Relaxed structures: LiYS2

One point defect at a time was put into LiYS2: Y-on-Li antisite; Li interstitial; O interstitial. The perfect cell has 32 atoms. Its lattice was held, and the atoms relaxed.

A neutral Y-on-Li antisite in LiYS2 (I41/amd), 32-atom cell, spin-polarized, relaxed in r2SCAN:
{"group": "I-42m", "cell": {"a": 7.679, "c": 22.37}, "sites": [["Li", "2b", 0, 0, 0.5], ["Li", "4d", 0, 0.5, 0.25], ["Li", "8i", 0.2438, 0.2438, 0.6324], ["S", "4e", 0, 0, 0.1246], ["S", "4e", 0, 0, 0.3726], ["S", "8h", 0, 0.5, 0.1229], ["S", "8i", 0.247, 0.247, 0.4972], ["S", "8i", 0.2499, 0.2499, 0.2506], ["Y", "2a", 0, 0, 0], ["Y", "4c", 0, 0.5, 0], ["Y", "4e", 0, 0, 0.2495], ["Y", "8i", 0.2476, 0.2476, 0.3727]]}

A neutral Y-on-Li antisite in LiYS2 (I41/amd), 32-atom cell, spin-polarized, relaxed in PBEsol:
{"group": "I-42m", "cell": {"a": 7.608, "c": 21.942}, "sites": [["Li", "2b", 0, 0, 0.5], ["Li", "4d", 0, 0.5, 0.25], ["Li", "8i", 0.2446, 0.2446, 0.6306], ["S", "4e", 0, 0, 0.1247], ["S", "4e", 0, 0, 0.3742], ["S", "8h", 0, 0.5, 0.1238], ["S", "8i", 0.2468, 0.2468, 0.4986], ["S", "8i", 0.2498, 0.2498, 0.2499], ["Y", "2a", 0, 0, 0], ["Y", "4c", 0, 0.5, 0], ["Y", "4e", 0, 0, 0.25], ["Y", "8i", 0.2477, 0.2477, 0.373]]}

A neutral Y-on-Li antisite in LiYS2 (I41/amd), 32-atom cell, spin-polarized, relaxed in r2SCAN+rVV10:
{"group": "I-42m", "cell": {"a": 7.662, "c": 22.155}, "sites": [["Li", "2b", 0, 0, 0.5], ["Li", "4d", 0, 0.5, 0.25], ["Li", "8i", 0.2441, 0.2441, 0.6311], ["S", "4e", 0, 0, 0.1246], ["S", "4e", 0, 0, 0.3737], ["S", "8h", 0, 0.5, 0.1236], ["S", "8i", 0.2468, 0.2468, 0.4982], ["S", "8i", 0.2499, 0.2499, 0.25], ["Y", "2a", 0, 0, 0], ["Y", "4c", 0, 0.5, 0], ["Y", "4e", 0, 0, 0.2498], ["Y", "8i", 0.2476, 0.2476, 0.3728]]}

A neutral Li interstitial in LiYS2 (I41/amd), 32-atom cell, relaxed in r2SCAN:
{"group": "C2", "cell": {"a": 10.86, "b": 10.86, "c": 12.433, "beta": 115.9}, "sites": [["Li", "2a", 0, 0.9902, 0], ["Li", "4c", 0.0489, 0.4597, 0.8571], ["Li", "4c", 0.068, 0.189, 0.3861], ["Li", "4c", 0.0686, 0.6901, 0.385], ["Li", "4c", 0.0795, 0.932, 0.834], ["S", "4c", 0.062, 0.7024, 0.8797], ["S", "4c", 0.0635, 0.16, 0.8869], ["S", "4c", 0.0639, 0.9387, 0.3791], ["S", "4c", 0.0646, 0.4396, 0.379], ["S", "4c", 0.1805, 0.4402, 0.1324], ["S", "4c", 0.1872, 0.1898, 0.6284], ["S", "4c", 0.1886, 0.6901, 0.6254], ["S", "4c", 0.2168, 0.9391, 0.1366], ["Y", "4c", 0.1852, 0.4397, 0.622], ["Y", "4c", 0.1881, 0.9407, 0.6212], ["Y", "4c", 0.1927, 0.6906, 0.1264], ["Y", "4c", 0.1951, 0.1934, 0.1324]]}

A neutral Li interstitial in LiYS2 (I41/amd), 32-atom cell, relaxed in PBEsol:
{"group": "C2", "cell": {"a": 10.759, "b": 10.759, "c": 12.219, "beta": 116.12}, "sites": [["Li", "2a", 0, 0.9938, 0], ["Li", "4c", 0.0515, 0.455, 0.8639], ["Li", "4c", 0.0663, 0.189, 0.3818], ["Li", "4c", 0.0667, 0.6897, 0.3808], ["Li", "4c", 0.0807, 0.9311, 0.8377], ["S", "4c", 0.0603, 0.7012, 0.8774], ["S", "4c", 0.062, 0.1625, 0.8844], ["S", "4c", 0.0635, 0.4391, 0.3765], ["S", "4c", 0.0635, 0.9391, 0.378], ["S", "4c", 0.1797, 0.4406, 0.1286], ["S", "4c", 0.1866, 0.1901, 0.6272], ["S", "4c", 0.187, 0.6904, 0.6235], ["S", "4c", 0.2164, 0.9395, 0.1346], ["Y", "4c", 0.1851, 0.44, 0.6216], ["Y", "4c", 0.1881, 0.9412, 0.622], ["Y", "4c", 0.1925, 0.6911, 0.1262], ["Y", "4c", 0.1963, 0.1938, 0.1328]]}

A neutral Li interstitial in LiYS2 (I41/amd), 32-atom cell, relaxed in r2SCAN+rVV10:
{"group": "C2", "cell": {"a": 10.836, "b": 10.836, "c": 12.332, "beta": 116.06}, "sites": [["Li", "2a", 0, 0.9939, 0], ["Li", "4c", 0.0514, 0.4558, 0.8626], ["Li", "4c", 0.0667, 0.1891, 0.3829], ["Li", "4c", 0.0674, 0.6898, 0.3819], ["Li", "4c", 0.08, 0.9315, 0.8368], ["S", "4c", 0.0608, 0.7014, 0.8779], ["S", "4c", 0.0623, 0.1623, 0.885], ["S", "4c", 0.0634, 0.9389, 0.3779], ["S", "4c", 0.0637, 0.4391, 0.3771], ["S", "4c", 0.1801, 0.4404, 0.1296], ["S", "4c", 0.1869, 0.1899, 0.6275], ["S", "4c", 0.1875, 0.6902, 0.624], ["S", "4c", 0.2156, 0.9394, 0.1347], ["Y", "4c", 0.1851, 0.4398, 0.6218], ["Y", "4c", 0.1881, 0.941, 0.6216], ["Y", "4c", 0.1924, 0.6909, 0.1262], ["Y", "4c", 0.1959, 0.1938, 0.1326]]}

A neutral O interstitial in LiYS2 (I41/amd), 32-atom cell, relaxed in r2SCAN:
33
Lattice="5.4302 5.4302 0 -5.4302 5.4302 0 0 -5.4302 11.1848" pbc="T T T"
S 0.057 2.751 0.072
Y 5.25 5.498 0.055
S 0.171 8.262 0.119
S -2.912 5.057 0.156
S -0.037 5.501 2.715
S -0.096 0.072 2.784
Y -0.003 2.786 2.807
Y 0.003 8.216 2.823
S -2.718 2.77 2.913
S 2.709 2.761 2.884
Li 2.681 5.508 2.91
Li -2.745 5.478 3.001
S 0.002 2.803 5.544
S -0.006 -2.647 5.55
S 2.713 0.083 5.645
Y -2.716 2.778 5.605
Y 2.711 2.812 5.609
Li -0.041 0.071 5.651
Li 0.007 5.511 5.658
S -2.735 0.08 5.755
Li 0.009 -2.637 8.331
S -2.706 2.83 8.289
Li 0.011 2.827 8.318
S 2.702 2.789 8.332
S -0.004 0.02 8.428
Y 2.687 0.079 8.351
Y -2.724 0.114 8.528
S -0.015 5.529 8.509
O -2.136 0.96 10.603
Li 2.78 2.555 10.92
Li 2.728 -2.612 11.015
S 2.62 0.033 11.091
Y -0.103 0.1 11.172

A neutral O interstitial in LiYS2 (I41/amd), 32-atom cell, relaxed in PBEsol:
33
Lattice="5.3794 5.3794 0 -5.3794 5.3794 0 0 -5.3794 10.9708" pbc="T T T"
S 0.054 2.726 0.044
Y 5.195 5.445 0.042
S -2.899 4.992 0.146
S 0.218 8.19 0.084
S -0.09 0.071 2.746
S -0.052 5.448 2.683
S -2.688 2.736 2.818
S 2.687 2.735 2.787
Y -0.001 2.758 2.753
Li 2.649 5.452 2.835
Y 0.008 8.139 2.763
Li -2.741 5.419 2.927
S -0.004 -2.62 5.454
Li -0.039 0.073 5.525
S 2.683 0.084 5.511
Y -2.689 2.753 5.494
S 0.003 2.776 5.453
Y 2.687 2.79 5.499
Li 0.001 5.459 5.535
S -2.712 0.081 5.623
S -2.687 2.809 8.148
Li 0.005 -2.614 8.183
S -0.01 0.026 8.245
Y 2.654 0.084 8.187
Li 0.014 2.796 8.196
S 2.685 2.766 8.186
S -0.024 5.477 8.316
Y -2.707 0.12 8.373
O -2.107 0.976 10.434
Li 2.802 2.512 10.766
Li 2.69 -2.572 10.883
S 2.59 0.021 10.911
Y -0.106 0.093 10.955

A neutral O interstitial in LiYS2 (I41/amd), 32-atom cell, relaxed in r2SCAN+rVV10:
33
Lattice="5.418 5.418 0 -5.418 5.418 0 0 -5.418 11.0777" pbc="T T T"
S 0.058 2.744 0.049
Y 5.241 5.483 0.05
S 0.166 8.24 0.093
S -2.899 5.05 0.185
S -0.034 5.487 2.708
S -0.095 0.07 2.773
S 2.704 2.748 2.824
Y -0.002 2.778 2.777
Y 0.004 8.196 2.791
S -2.711 2.762 2.852
Li 2.671 5.494 2.854
Li -2.744 5.468 2.953
S -0.005 -2.641 5.507
Y -2.709 2.773 5.546
S 0.002 2.796 5.501
Li -0.04 0.072 5.581
S 2.706 0.084 5.573
Y 2.706 2.806 5.552
Li 0.007 5.497 5.584
S -2.729 0.08 5.679
S -2.703 2.826 8.221
Li 0.009 -2.632 8.27
S -0.006 0.026 8.332
Y 2.679 0.081 8.272
Li 0.009 2.816 8.269
S 2.701 2.785 8.266
Y -2.721 0.115 8.444
S -0.015 5.514 8.41
O -2.136 0.965 10.512
Li 2.778 2.549 10.859
Li 2.727 -2.602 10.959
S 2.614 0.033 11.01
Y -0.106 0.097 11.064
